Relaxed structures: AlN

One point defect at a time was put into a sheet of AlN: Al vacancy; N vacancy. The perfect cell has 32 atoms. Its lattice was held, and the atoms relaxed.

A neutral Al vacancy in a sheet of AlN, 32-atom cell, spin-polarized, relaxed in PBEsol:
31
Lattice="12.4544 0 0 -6.2272 10.7859 0 0 0 13" pbc="T T F"
Al 3.125 0.038 6.5
Al 6.227 0.002 6.5
Al 9.329 0.038 6.5
N 3.146 1.817 6.5
N 6.227 1.796 6.5
N 9.308 1.817 6.5
N 0 1.887 6.5
Al 1.595 2.688 6.5
Al 4.688 2.707 6.5
Al 7.767 2.707 6.5
Al 10.859 2.688 6.5
N -1.561 4.492 6.5
N 1.561 4.492 6.5
N 4.669 4.495 6.5
N 7.785 4.495 6.5
Al 0 5.386 6.5
Al 3.116 5.392 6.5
Al 6.227 5.373 6.5
Al 9.339 5.392 6.5
N -3.117 7.188 6.5
N 0 7.191 6.5
N 3.117 7.188 6.5
N 6.227 7.153 6.5
Al -1.563 8.093 6.5
Al 1.563 8.093 6.5
Al 4.697 8.06 6.5
Al 7.757 8.06 6.5
N -4.593 9.842 6.5
N 4.593 9.842 6.5
N -1.556 9.892 6.5
N 1.556 9.892 6.5

A neutral N vacancy in a sheet of AlN, 32-atom cell, spin-polarized, relaxed in PBEsol:
31
Lattice="12.4544 0 0 -6.2272 10.7859 0 0 0 13" pbc="T T F"
Al 3.11 0.002 6.5
Al 6.227 0.003 6.5
Al 9.345 0.002 6.5
Al 0 0.117 6.5
N 3.067 1.798 6.5
N 6.227 1.804 6.5
N 9.388 1.798 6.5
Al -1.456 2.638 6.5
Al 1.456 2.638 6.5
Al 4.647 2.692 6.5
Al 7.808 2.692 6.5
N -1.534 4.453 6.5
N 1.534 4.453 6.5
N 4.665 4.491 6.5
N 7.789 4.491 6.5
Al -3.098 5.375 6.5
Al 0 5.389 6.5
Al 3.098 5.375 6.5
Al 6.227 5.393 6.5
N -3.119 7.187 6.5
N 0 7.187 6.5
N 3.119 7.187 6.5
N 6.227 7.197 6.5
Al -4.678 8.112 6.5
Al -1.559 8.088 6.5
Al 1.559 8.088 6.5
Al 4.678 8.112 6.5
N -4.694 9.928 6.5
N -1.56 9.889 6.5
N 1.56 9.889 6.5
N 4.694 9.928 6.5
